Relaxed structures: CBr2Se4

Hydrostatic pressure was applied to CBr2Se4. The atoms and the lattice relaxed at each pressure.

CBr2Se4 (Pna21), relaxed in r2SCAN+D3(BJ):
{"group": "Pna2_1", "cell": {"a": 20.883, "b": 4.161, "c": 8.684}, "sites": [["Br", "4a", 0.0183, 0.8833, 0.2466], ["Br", "4a", 0.1716, 0.4642, 0.4107], ["C", "4a", 0.1186, 0.4188, 0.7471], ["Se", "4a", 0.075, 0.2771, 0.5738], ["Se", "4a", 0.0865, 0.3995, 0.9437], ["Se", "4a", 0.1868, 0.6335, 0.016], ["Se", "4a", 0.1996, 0.5981, 0.7445]]}

CBr2Se4 (Pna21), relaxed in rVV10:
{"group": "Pna2_1", "cell": {"a": 20.949, "b": 4.156, "c": 8.675}, "sites": [["Br", "4a", 0.0209, 0.8931, 0.2489], ["Br", "4a", 0.1709, 0.4676, 0.4008], ["C", "4a", 0.1188, 0.4186, 0.7481], ["Se", "4a", 0.0742, 0.2737, 0.5729], ["Se", "4a", 0.0868, 0.3957, 0.9481], ["Se", "4a", 0.1891, 0.6404, 0.0209], ["Se", "4a", 0.2005, 0.605, 0.7427]]}

CBr2Se4 (Pna21), at 0.5 GPa, relaxed in r2SCAN+D3(BJ):
{"group": "Pna2_1", "cell": {"a": 20.703, "b": 4.08, "c": 8.626}, "sites": [["Br", "4a", 0.0194, 0.8874, 0.2468], ["Br", "4a", 0.1713, 0.4722, 0.4085], ["C", "4a", 0.1184, 0.4216, 0.7471], ["Se", "4a", 0.0744, 0.2784, 0.5726], ["Se", "4a", 0.0862, 0.3999, 0.9449], ["Se", "4a", 0.1873, 0.6382, 0.0178], ["Se", "4a", 0.2001, 0.6051, 0.7447]]}

CBr2Se4 (Pna21), at 0.5 GPa, relaxed in rVV10:
{"group": "Pna2_1", "cell": {"a": 20.8, "b": 4.088, "c": 8.64}, "sites": [["Br", "4a", 0.0218, 0.8964, 0.2487], ["Br", "4a", 0.1707, 0.4745, 0.3998], ["C", "4a", 0.1186, 0.4207, 0.7481], ["Se", "4a", 0.0738, 0.2745, 0.572], ["Se", "4a", 0.0864, 0.3959, 0.9487], ["Se", "4a", 0.1893, 0.644, 0.0222], ["Se", "4a", 0.2009, 0.6103, 0.7429]]}

CBr2Se4 (Pna21), at 1 GPa, relaxed in r2SCAN+D3(BJ):
{"group": "Pna2_1", "cell": {"a": 20.563, "b": 4.02, "c": 8.577}, "sites": [["Br", "4a", 0.0202, 0.8901, 0.247], ["Br", "4a", 0.171, 0.4781, 0.4066], ["C", "4a", 0.1182, 0.4245, 0.7471], ["Se", "4a", 0.0739, 0.2794, 0.5718], ["Se", "4a", 0.0859, 0.4015, 0.9459], ["Se", "4a", 0.1876, 0.6433, 0.0192], ["Se", "4a", 0.2004, 0.6112, 0.7448]]}

CBr2Se4 (Pna21), at 1 GPa, relaxed in rVV10:
{"group": "Pna2_1", "cell": {"a": 20.678, "b": 4.033, "c": 8.604}, "sites": [["Br", "4a", 0.0224, 0.8992, 0.2488], ["Br", "4a", 0.1705, 0.4814, 0.3987], ["C", "4a", 0.1185, 0.4238, 0.748], ["Se", "4a", 0.0734, 0.2762, 0.5713], ["Se", "4a", 0.0862, 0.3973, 0.9493], ["Se", "4a", 0.1896, 0.649, 0.0232], ["Se", "4a", 0.2012, 0.6167, 0.743]]}

CBr2Se4 (Pna21), at 1.5 GPa, relaxed in r2SCAN+D3(BJ):
{"group": "Pna2_1", "cell": {"a": 20.447, "b": 3.971, "c": 8.533}, "sites": [["Br", "4a", 0.0207, 0.8933, 0.2474], ["Br", "4a", 0.1708, 0.4846, 0.4049], ["C", "4a", 0.1182, 0.4271, 0.7471], ["Se", "4a", 0.0736, 0.2808, 0.571], ["Se", "4a", 0.0859, 0.4016, 0.9469], ["Se", "4a", 0.1881, 0.6473, 0.0205], ["Se", "4a", 0.2007, 0.6175, 0.7447]]}

CBr2Se4 (Pna21), at 1.5 GPa, relaxed in rVV10:
{"group": "Pna2_1", "cell": {"a": 20.562, "b": 3.987, "c": 8.575}, "sites": [["Br", "4a", 0.0229, 0.9017, 0.2487], ["Br", "4a", 0.1704, 0.4883, 0.398], ["C", "4a", 0.1185, 0.4266, 0.748], ["Se", "4a", 0.0731, 0.2777, 0.5707], ["Se", "4a", 0.086, 0.3987, 0.9498], ["Se", "4a", 0.1898, 0.6536, 0.0241], ["Se", "4a", 0.2015, 0.6226, 0.7431]]}

CBr2Se4 (Pna21), at 1.5 GPa, relaxed in r2SCAN+rVV10:
{"group": "Pna2_1", "cell": {"a": 20.417, "b": 3.949, "c": 8.537}, "sites": [["Br", "4a", 0.0212, 0.8942, 0.2472], ["Br", "4a", 0.1708, 0.4864, 0.405], ["C", "4a", 0.118, 0.4282, 0.7471], ["Se", "4a", 0.0734, 0.2805, 0.5709], ["Se", "4a", 0.0855, 0.4038, 0.9468], ["Se", "4a", 0.1879, 0.6503, 0.0206], ["Se", "4a", 0.2007, 0.6196, 0.7448]]}
